Crystal record: RuCoB (Fmmm)

RuCoB was built from FeCoB (Fmmm) by replacing Fe by Ru.

Method
PBE: plane-wave DFT (GPAW), gave the structure
PET-OMat-S: machine-learned potential, relaxed for itself

Computing times, on virtual CPUs of a shared server
Method | k-points | One run
PBE (GPAW) | 12×12×12 | 4.1 min on 8 CPUs
PET-OMat-S | n/a | under 1 s on 1 CPU
One run is the wall time to compute the 6-atom cell from scratch, at fixed geometry with those k-points, plus any analysis of its bands, orbitals and charges, which differs between methods.

The density of states is a broadened average over interpolated bands, and can be 20% or more from the value at the Fermi level itself. Bulk RuCoB was computed with parallel spins. At its relaxed geometry under PBE, one antiparallel start ends about 115 meV per magnetic atom higher, and no other order was tried.

Structure
The crystal is orthorhombic (Fmmm). Its primitive cell in extended XYZ format, in Å:
6
Lattice="0 3.6807 3.6331 2.2685 0 3.6331 2.2685 3.6807 0" pbc="T T T"
B 1.134 1.84 1.817
B 3.403 5.521 5.45
Ru 2.269 6.124 3.633
Ru 2.269 1.237 3.633
Co 2.269 3.681 4.879
Co 2.269 3.681 2.387

Stability
At 0 K, PET-OMat-S finds it unstable, with imaginary vibration in a supercell of 48 atoms (down to 59i cm⁻¹).

Properties
Formation energy (eV/atom): PBE gives −0.108, PET-OMat-S gives −0.132
Spin moment per atom (μB): PBE gives 0.51
Volume per atom (Å³): PBE gives 10.11, PET-OMat-S gives 10.12
Bulk modulus (GPa): PET-OMat-S gives 258
Density of states at E_F (states/eV per atom): PBE gives 0.94

It has no band gap in PBE, and the states at the Fermi level are mainly Co d and Ru d.